Relaxed structures: HfNbMo2N4

In HfNbMo2N4, one Nb atom in 4 was replaced by Ta or W. All runs used one cell of 32 atoms, in which the atoms and the lattice relaxed.

HfNbMo2N4 (P3m1), relaxed in HSE06:
{"group": "P3m1", "cell": {"a": 2.952, "c": 10.999}, "sites": [["Hf", "1a", 0, 0, 0.8759], ["Mo", "1a", 0, 0, 0.3739], ["Mo", "1c", "2/3", "1/3", 0.1268], ["N", "1b", "1/3", "2/3", 0.015], ["N", "1b", "1/3", "2/3", 0.252], ["N", "1b", "1/3", "2/3", 0.4916], ["N", "1b", "1/3", "2/3", 0.7429], ["Nb", "1c", "2/3", "1/3", 0.6219]]}

Ta substituting for Nb in HfNbMo2N4 (P3m1), 1 in 4, relaxed in r2SCAN:
{"group": "P3m1", "cell": {"a": 5.936, "c": 11.071}, "sites": [["Hf", "1c", "2/3", "1/3", 0.1248], ["Hf", "3d", 0.1668, 0.3337, 0.1239], ["Mo", "1a", 0, 0, 0.8734], ["Mo", "1c", "2/3", "1/3", 0.6237], ["Mo", "3d", 0.0001, 0.5, 0.8746], ["Mo", "3d", 0.1668, 0.3337, 0.6266], ["N", "1b", "1/3", "2/3", 0.2557], ["N", "1b", "1/3", "2/3", 0.5081], ["N", "1b", "1/3", "2/3", 0.7486], ["N", "1b", "1/3", "2/3", 0.9873], ["N", "3d", 0.3288, 0.1644, 0.5065], ["N", "3d", 0.3309, 0.1654, 0.2563], ["N", "3d", 0.333, 0.1665, 0.9869], ["N", "3d", 0.3353, 0.1677, 0.748], ["Nb", "3d", 0.0012, 0.5006, 0.3778], ["Ta", "1a", 0, 0, 0.3764]]}

Ta substituting for Nb in HfNbMo2N4 (P3m1), 1 in 4, relaxed in PBEsol:
{"group": "P3m1", "cell": {"a": 5.92, "c": 10.924}, "sites": [["Hf", "1c", "2/3", "1/3", 0.1247], ["Hf", "3d", 0.1668, 0.3336, 0.1238], ["Mo", "1a", 0, 0, 0.874], ["Mo", "1c", "2/3", "1/3", 0.624], ["Mo", "3d", 0.0002, 0.5001, 0.8746], ["Mo", "3d", 0.1669, 0.3338, 0.6267], ["N", "1b", "1/3", "2/3", 0.2558], ["N", "1b", "1/3", "2/3", 0.5072], ["N", "1b", "1/3", "2/3", 0.7484], ["N", "1b", "1/3", "2/3", 0.9875], ["N", "3d", 0.3294, 0.1647, 0.506], ["N", "3d", 0.3314, 0.1657, 0.2563], ["N", "3d", 0.3334, 0.1667, 0.9873], ["N", "3d", 0.335, 0.1675, 0.7479], ["Nb", "3d", 0.0011, 0.5005, 0.3779], ["Ta", "1a", 0, 0, 0.3767]]}

Ta substituting for Nb in HfNbMo2N4 (P3m1), 1 in 4, relaxed in HSE06:
{"group": "P3m1", "cell": {"a": 5.904, "c": 11.002}, "sites": [["Hf", "1c", "2/3", "1/3", 0.1247], ["Hf", "3d", 0.1669, 0.3338, 0.1237], ["Mo", "1a", 0, 0, 0.8732], ["Mo", "1c", "2/3", "1/3", 0.6249], ["Mo", "3d", 0.0002, 0.5001, 0.8732], ["Mo", "3d", 0.1669, 0.3337, 0.6268], ["N", "1b", "1/3", "2/3", 0.2569], ["N", "1b", "1/3", "2/3", 0.5089], ["N", "1b", "1/3", "2/3", 0.7483], ["N", "1b", "1/3", "2/3", 0.9851], ["N", "3d", 0.3298, 0.1649, 0.5078], ["N", "3d", 0.3313, 0.1657, 0.2574], ["N", "3d", 0.3337, 0.1668, 0.985], ["N", "3d", 0.3342, 0.1671, 0.7479], ["Nb", "3d", 0.0014, 0.5007, 0.3785], ["Ta", "1a", 0, 0, 0.3771]]}

W substituting for Nb in HfNbMo2N4 (P3m1), 1 in 4, relaxed in r2SCAN:
{"group": "P3m1", "cell": {"a": 5.922, "c": 11.089}, "sites": [["Hf", "1c", "2/3", "1/3", 0.1245], ["Hf", "3d", 0.167, 0.334, 0.1237], ["Mo", "1a", 0, 0, 0.8747], ["Mo", "1c", "2/3", "1/3", 0.6266], ["Mo", "3d", 0.1671, 0.3342, 0.6265], ["Mo", "3d", 0.5001, 0.0002, 0.8737], ["N", "1b", "1/3", "2/3", 0.2567], ["N", "1b", "1/3", "2/3", 0.5068], ["N", "1b", "1/3", "2/3", 0.7476], ["N", "1b", "1/3", "2/3", 0.9863], ["N", "3d", 0.3266, 0.1633, 0.5047], ["N", "3d", 0.3277, 0.1639, 0.2589], ["N", "3d", 0.3332, 0.1666, 0.7474], ["N", "3d", 0.3344, 0.1672, 0.9866], ["Nb", "3d", 0.5, 0, 0.3782], ["W", "1a", 0, 0, 0.3779]]}

W substituting for Nb in HfNbMo2N4 (P3m1), 1 in 4, relaxed in PBEsol:
{"group": "P3m1", "cell": {"a": 5.907, "c": 10.935}, "sites": [["Hf", "1c", "2/3", "1/3", 0.1244], ["Hf", "3d", 0.1669, 0.3338, 0.1234], ["Mo", "1a", 0, 0, 0.8751], ["Mo", "1c", "2/3", "1/3", 0.6264], ["Mo", "3d", 0.1671, 0.3342, 0.6268], ["Mo", "3d", 0.5001, 0.0002, 0.874], ["N", "1b", "1/3", "2/3", 0.2566], ["N", "1b", "1/3", "2/3", 0.5064], ["N", "1b", "1/3", "2/3", 0.7476], ["N", "1b", "1/3", "2/3", 0.9867], ["N", "3d", 0.3265, 0.1632, 0.5044], ["N", "3d", 0.3281, 0.1641, 0.2585], ["N", "3d", 0.3332, 0.1666, 0.7474], ["N", "3d", 0.3346, 0.1673, 0.9871], ["Nb", "3d", 0.0003, 0.5002, 0.3783], ["W", "1a", 0, 0, 0.3774]]}

W substituting for Nb in HfNbMo2N4 (P3m1), 1 in 4, relaxed in HSE06:
{"group": "P3m1", "cell": {"a": 5.885, "c": 11.033}, "sites": [["Hf", "1c", "2/3", "1/3", 0.1242], ["Hf", "3d", 0.167, 0.3341, 0.1235], ["Mo", "1a", 0, 0, 0.8727], ["Mo", "1c", "2/3", "1/3", 0.6265], ["Mo", "3d", 0.1671, 0.3341, 0.6266], ["Mo", "3d", 0.5002, 0.0004, 0.8726], ["N", "1b", "1/3", "2/3", 0.2583], ["N", "1b", "1/3", "2/3", 0.5082], ["N", "1b", "1/3", "2/3", 0.7473], ["N", "1b", "1/3", "2/3", 0.9841], ["N", "3d", 0.3277, 0.1639, 0.5062], ["N", "3d", 0.3278, 0.1639, 0.2606], ["N", "3d", 0.3333, 0.1667, 0.7471], ["N", "3d", 0.3338, 0.1669, 0.9842], ["Nb", "3d", 0.5002, 0.0004, 0.3789], ["W", "1a", 0, 0, 0.3795]]}
